Computed properties of Bi4SeS (Pc)

The starting structure is that of Bi2Se (P2_1/c), with 1/2 of the Se replaced by S in one ordered arrangement.

We optimised the atoms and lattice with plane-wave PBEsol in VASP, keeping the symmetry. For comparison we relaxed it with the machine-learned potential MACE-MPA-0.

Computing times, on virtual CPUs of a shared Intel Xeon server
Method | k-points | One run
PBEsol (VASP) | 4×3×8 | 4.3 min on 2 CPUs
r2SCAN (VASP) | 4×3×8 | 4.9 min on 6 CPUs
MACE-MPA-0 | n/a | under 1 s on 1 CPU
One run is the wall time to compute the 12-atom cell from scratch, at fixed geometry with those k-points, plus any analysis of its bands, orbitals and charges, which differs between methods.

A machine-learned potential finds that this structure, once disturbed, distorts and gains at least 46 meV per atom. The relaxed crystal lies within 0.1 Å of the higher symmetry Aem2. In a test of crystals so near a higher symmetry, about one in twenty had stopped over 1 meV per atom short of its minimum. The formation energy's elemental references include the S8 molecule. The density of states is a broadened average over interpolated bands, and can be 20% or more from the value at the Fermi level itself.

The crystal is monoclinic, Pc (No. 7), with a = 7.267 Å, b = 11.811 Å, c = 4.110 Å, β = 106.3°. Its sites are S 2a (0.668, 0.1483, 0.834); Se 2a (0.337, 0.3570, 0.169); Bi 2a (0.976, 0.1142, 0.491), 2a (0.023, 0.6151, 0.010), 2a (0.338, 0.1153, 0.168), 2a (0.657, 0.6333, 0.329).

At 0 K, MACE-MPA-0 finds a vibration that is very soft or unstable.

Formation energy (eV/atom): PBEsol gives −0.084, MACE-MPA-0 gives −0.080
Volume per atom (Å³): PBEsol gives 28.22, MACE-MPA-0 gives 30.75
Density of states within 0.4 eV of E_F (states/eV per atom): PBEsol gives 0.47

It has no band gap in PBEsol.